Computed properties of CdSrCa3O5 (Cm)

CdSrCa3O5 was modelled from BaSr4O5 (C2/m) by replacing Ba by Cd, then replacing 75% of the Sr by Ca in an ordered pattern.

How was it computed?
r2SCAN: meta-GGA DFT (VASP), gave the structure
HSE06: hybrid DFT (VASP), at the r2SCAN geometry
PBEsol: plane-wave DFT (VASP), relaxed for itself

Computing times, on virtual CPUs of a shared Intel Xeon server
Method | k-points | One run
r2SCAN (VASP) | 7×7×7 | not given
r2SCAN (GPAW) | 7×7×7 | 32 min on 8 CPUs
PBEsol (VASP) | 7×7×7 | not given
HSE06 (VASP) | 4×4×4 | not given
One run is the wall time to compute the 10-atom cell from scratch, at fixed geometry with those k-points, plus any analysis of its bands, orbitals and charges, which differs between methods.

What does the calculation predict?
Band gap (eV): r2SCAN gives 3.32, HSE06 gives 4.24, PBEsol gives 2.73
Formation energy (eV/atom): r2SCAN gives −2.792, PBEsol gives −2.618
Volume per atom (Å³): r2SCAN gives 14.39, PBEsol gives 14.12
Harmonic-mean electron mass (m_e): r2SCAN gives 0.429, PBEsol gives 0.396

In r2SCAN the gap is indirect; the valence edge is mainly O p; the conduction edge is mainly Cd s, O p and O s.

What is known of its stability?
At 0 K, the machine-learned potential SevenNet-l3i5 finds no imaginary vibration at the zone centre. Its r2SCAN energy of mixing from CdSr4O5 and CdCa4O5 in the C2/m structure is +15 meV/atom.

Where are the atoms?
The crystal is monoclinic (Cm). Its primitive cell in extended XYZ format, in Å:
10
Lattice="0 -3.4468 0 -5.698 1.7234 -0.007 -1.5516 1.7234 -7.3268" pbc="T T T"
O -3.708 1.723 -3.611
O -6.116 0 -5.173
O -1.033 0 -2.15
O -3.14 0 -6.652
O -4.124 0 -0.739
Ca -2.583 -1.723 -1.434
Ca -4.683 1.723 -5.902
Ca -5.171 0 -2.875
Sr -2.071 0 -4.433
Cd -5.691 1.723 -0.04

Sr has 6 O at 2.46 to 2.52 Å; Ca has 6 O at 2.33 to 2.49 Å; Cd has 6 O at 2.36 to 2.47 Å.